Relaxed structures: Al2SiO5

In Al2SiO5, one Al atom in 8 (6-fold site) was replaced by Zn or Ge. All runs used one cell of 32 atoms, in which the atoms and the lattice relaxed.

Al2SiO5 (Pnnm), relaxed in PBEsol (VASP):
{"group": "Pnnm", "cell": {"a": 7.798, "b": 7.918, "c": 5.584}, "sites": [["Al", "4e", 0, 0, 0.2422], ["Al", "4g", 0.1302, 0.6385, 0], ["O", "4g", 0.075, 0.8619, 0.5], ["O", "4g", 0.0765, 0.8623, 0], ["O", "4g", 0.1025, 0.4008, 0], ["O", "8h", 0.229, 0.1321, 0.2402], ["Si", "4g", 0.2452, 0.2507, 0]]}

Zn substituting for Al (6-fold site) in Al2SiO5 (Pnnm), 1 in 8, spin-polarized, relaxed in PBEsol (VASP):
32
Lattice="0 0 5.6105 7.8429 0.0508 0 0.0513 7.9638 0" pbc="T T T"
Al 6.838 2.957 0.009
O 0.82 3.178 0.031
O 7.074 4.837 0.031
Al 1.057 5.058 0.009
O 1.939 1.098 1.321
O 5.955 6.916 1.321
Zn 0 0 1.362
Al 3.947 4.007 1.436
O 5.734 2.956 1.465
O 2.161 5.058 1.465
O 4.739 0.821 2.844
Al 2.924 1.132 2.809
Si 5.833 2.031 2.825
O 3.376 2.91 2.804
O 4.519 5.104 2.804
Si 2.061 5.983 2.825
Al 4.971 6.883 2.809
O 3.155 7.194 2.844
O 7.269 1.208 2.869
O 0.625 6.806 2.869
Al 0 0 4.224
O 5.728 2.998 4.159
Al 3.947 4.007 4.164
O 2.166 5.017 4.159
O 1.816 1.104 4.252
O 6.078 6.911 4.252
O 7.176 1.156 5.509
O 0.719 6.859 5.509
Si 1.981 2.021 5.604
O 3.357 2.936 5.593
O 4.538 5.079 5.593
Si 5.913 5.994 5.604

Ge substituting for Al (6-fold site) in Al2SiO5 (Pnnm), 1 in 8, spin-polarized, relaxed in PBEsol (VASP):
32
Lattice="0 0 5.6648 7.8344 0.0354 0 0.0359 7.9684 0" pbc="T T T"
O 0.812 3.179 0.016
O 7.058 4.825 0.016
Ge 0 0 1.319
O 1.931 1.1 1.317
O 5.939 6.904 1.317
O 5.74 2.946 1.488
Al 3.935 4.002 1.455
O 2.13 5.058 1.488
Al 2.926 1.127 2.832
O 3.374 2.899 2.823
O 4.496 5.105 2.823
Al 4.944 6.877 2.832
O 4.743 0.808 2.854
Si 5.816 2.046 2.874
Si 2.055 5.958 2.874
O 3.128 7.196 2.854
O 7.256 1.242 2.967
O 0.614 6.761 2.967
Al 0 0 4.248
O 5.682 3.005 4.213
Al 3.935 4.002 4.198
O 2.188 4.999 4.213
O 1.83 1.096 4.294
O 6.04 6.908 4.294
O 7.2 1.144 5.575
Si 1.978 2.029 5.637
Si 5.892 5.975 5.637
O 0.67 6.86 5.575
O 3.353 2.932 5.652
Al 6.811 2.943 5.664
Al 1.059 5.061 5.664
O 4.517 5.072 5.652
